Crystal record: K2In2SiGe3O12 (P1)

This crystal was derived from KInGe2O6 (C2/c) by replacing 25% of the Ge by Si in an ordered pattern.

We optimised the atoms and lattice with plane-wave r2SCAN in our DFT code. For comparison we relaxed it with the hybrid HSE06 (our DFT code) and PBEsol (our DFT code).

Computing times, on virtual CPUs of a shared AMD EPYC server
Method | k-points | One run
r2SCAN (our DFT code) | 3×3×4 | 2 min on 1 CPU
PBEsol (our DFT code) | 3×3×4 | 64 s on 1 CPU
r2SCAN+D3(BJ) (our DFT code) | 3×3×4 | 58 s on 1 CPU
DD-r2SCANH (VASP) | 2×2×2 | not given
HSE06 (our DFT code) | 3×3×3 | 87 s on 2 CPUs
One run is the wall time to compute the 20-atom cell from scratch, at fixed geometry with those k-points, plus any analysis of its bands, orbitals and charges, which differs between methods. One run of DD-r2SCANH (VASP) leaves out the run for its permittivity. Semilocal runs correct the energies, forces and stresses of HSE06 (our DFT code) for a coarse k-mesh, and a single run's time leaves them out.

The HSE06 k-mesh is coarse, which can put its gap about 0.05 eV off.

The crystal is triclinic (P1). Its primitive cell in POSCAR format:
K2In2SiGe3O12
1.0
5.0998 -4.731 0.0173
5.1451 4.7808 0.029
-1.4432 -0.0005 5.3844
O K Si Ge In
12 2 1 3 2
Direct
0.6771 0.5418 0.6276
0.3059 0.4528 0.3638
0.4671 0.3155 0.8671
0.5412 0.6779 0.1292
0.1421 0.1719 0.5119
0.8726 0.8349 0.474
0.8329 0.8728 0.9722
0.1643 0.1504 0.0311
0.9082 0.3918 0.2325
0.1001 0.5899 0.7962
0.5884 0.1011 0.2888
0.3954 0.8953 0.72
0.8181 0.1949 0.7476
0.1924 0.8151 0.2476
0.1272 0.3011 0.2882
0.8741 0.6969 0.7095
0.6952 0.8752 0.2091
0.3021 0.1279 0.7885
0.3914 0.5985 0.7456
0.6042 0.3941 0.2495

Property | r2SCAN | HSE06 | PBEsol
Band gap (eV) | 3.49 | 4.59 | 2.73
Formation energy (eV/atom) | −2.087 | −1.944 | −1.936
Volume per atom (Å³) | 13.13 | 13.22 | 13.15
Mean static permittivity | 7.6 | n/a | 8.3

In r2SCAN the gap is nearly direct; the valence edge is mainly O p. The hybrid DD-r2SCANH in the program VASP disagrees on the band gap, giving 6.36 eV.

At 0 K, r2SCAN finds no imaginary vibration at the zone centre.